Relaxed structures: Mo2SSeTe2

Superlattices of Mo2SSeTe2 and Nb2SSeTe2 were built with (0001) interfaces. Each has n planes of Mo and then n of Nb, and n was varied. Each stands free: its atoms and lattice relaxed, so the two kinds of layer share one in-plane lattice. The two pure crystals are given unstrained, in the same structure.

NbMoSSeTe2 (P3m1), 1 + 1 superlattice, relaxed in rev-vdW-DF2 (VASP):
{"group": "P3m1", "cell": {"a": 3.453, "c": 13.17}, "sites": [["Mo", "1a", 0, 0, 0.762], ["Nb", "1b", "1/3", "2/3", 0.2572], ["S", "1b", "1/3", "2/3", 0.8705], ["Se", "1a", 0, 0, 0.3823], ["Te", "1a", 0, 0, 0.1089], ["Te", "1b", "1/3", "2/3", 0.6191]]}

NbMoSSeTe2 (P3m1), 2 + 2 superlattice, spin-polarized, relaxed in rev-vdW-DF2 (VASP):
{"group": "P3m1", "cell": {"a": 3.455, "c": 26.444}, "sites": [["Mo", "1a", 0, 0, 0.8802], ["Mo", "1b", "1/3", "2/3", 0.6271], ["Nb", "1a", 0, 0, 0.3845], ["Nb", "1b", "1/3", "2/3", 0.1276], ["S", "1b", "1/3", "2/3", 0.4394], ["S", "1b", "1/3", "2/3", 0.9344], ["Se", "1a", 0, 0, 0.1898], ["Se", "1a", 0, 0, 0.6878], ["Te", "1a", 0, 0, 0.0536], ["Te", "1a", 0, 0, 0.5566], ["Te", "1b", "1/3", "2/3", 0.3099], ["Te", "1b", "1/3", "2/3", 0.8091]]}
